Trigonal CdZn4O2Te3 from first principles

This crystal was built from CdZn4S2Te3 (R3m; itself made from ZnTe by substitution) by replacing S by O.

r2SCAN: meta-GGA DFT, gave the structure
PBEsol: plane-wave DFT, relaxed for itself
SevenNet-l3i5: machine-learned potential, relaxed for itself

Computing times, on virtual CPUs of a shared AMD EPYC server
Method | k-points | One run
r2SCAN | 10×10×10 | 2.5 min on 2 CPUs
PBEsol | 10×10×10 | 3.2 min on 1 CPU
r2SCAN+D3(BJ) | 10×10×10 | 2.1 min on 2 CPUs
HSE06 | 10×10×10 | 2.8 min on 16 CPUs
SevenNet-l3i5 | n/a | under 1 s on 1 CPU
One run is the wall time to compute the 10-atom cell from scratch, at fixed geometry with those k-points, plus any analysis of its bands, orbitals and charges, which differs between methods.

A machine-learned potential finds that this structure, once disturbed, distorts and gains at least 102 meV per atom. The density of states is a broadened average over interpolated bands, and can be 20% or more from the value at the Fermi level itself.

Property | Method and value
Formation energy (eV/atom) | r2SCAN gives −0.655, PBEsol gives −0.520, SevenNet-l3i5 gives −0.571
Volume per atom (Å³) | r2SCAN gives 22.36, PBEsol gives 21.89, SevenNet-l3i5 gives 23.16
Density of states at E_F (states/eV per atom) | r2SCAN gives 0.10, PBEsol gives 0.13
Highest phonon at Γ (cm⁻¹) | r2SCAN gives 525, PBEsol gives 510, SevenNet-l3i5 gives 493

It has no band gap in r2SCAN. It has none in HSE06 either.

At 0 K, r2SCAN finds it unstable, with imaginary vibration at the zone centre (down to 145i cm⁻¹).

The crystal is trigonal (R3m). Its primitive cell in fractional coordinates:
a, b, c = 4.005, 4.005, 16.26 Å; α, β, γ = 90°, 97.07°, 120°
O 0.9055 0.9528 0.8583
O 0.4887 0.7444 0.2331
Zn 0.5889 0.2944 0.8833
Zn 0.8263 0.9132 0.7395
Zn 0.0047 0.5024 0.5071
Zn 0.4091 0.7045 0.1136
Cd 0.1751 0.0875 0.2626
Te 0.1124 0.5562 0.6686
Te 0.2927 0.1463 0.439
Te 0.6966 0.3483 0.0449